Crystal record: HfNi4Sn (F-43m)

This crystal was built from ZrNi4Sn (F-43m) by replacing Zr by Hf.

How was it computed?
Structure relaxed by PBEsol in the program GPAW. Relaxed separately: the machine-learned potential PET-OMat-S.

Computing times, on virtual CPUs of a shared AMD EPYC server
Method | k-points | One run
PBEsol (GPAW) | 9×9×9 | 2.2 min on 2 CPUs
r2SCAN (VASP) | 9×9×9 | not given
PET-OMat-S | n/a | under 1 s on 1 CPU
One run is the wall time to compute the 6-atom cell from scratch, at fixed geometry with those k-points, plus any analysis of its bands, orbitals and charges, which differs between methods.

The properties listed below are for a state with no moment on Ni. The density of states is a broadened average over interpolated bands, and can be 20% or more from the value at the Fermi level itself.

What does the calculation predict?
Method | Formation energy (eV/atom) | Volume per atom (Å³) | Bulk modulus (GPa) | Density of states at E_F (states/eV per atom)
PBEsol | −0.427 | 13.20 | n/a | 0.84
PET-OMat-S | −0.392 | 13.66 | 163 | n/a

It has no band gap in PBEsol, and the states at the Fermi level are mainly Ni d.

What is known of its stability?
At 0 K, PET-OMat-S finds it unstable, with imaginary vibration at the zone centre (down to 28i cm⁻¹).

Where are the atoms?
{"space_group": "F-43m (No. 216)", "abc_angstrom": [6.817, 6.817, 6.817], "angles": [90, 90, 90], "sites": [["Ni", "16e", 0.1254, 0.1254, 0.6254], ["Hf", "4a", 0, 0, 0], ["Sn", "4c", 0.25, 0.25, 0.25]]}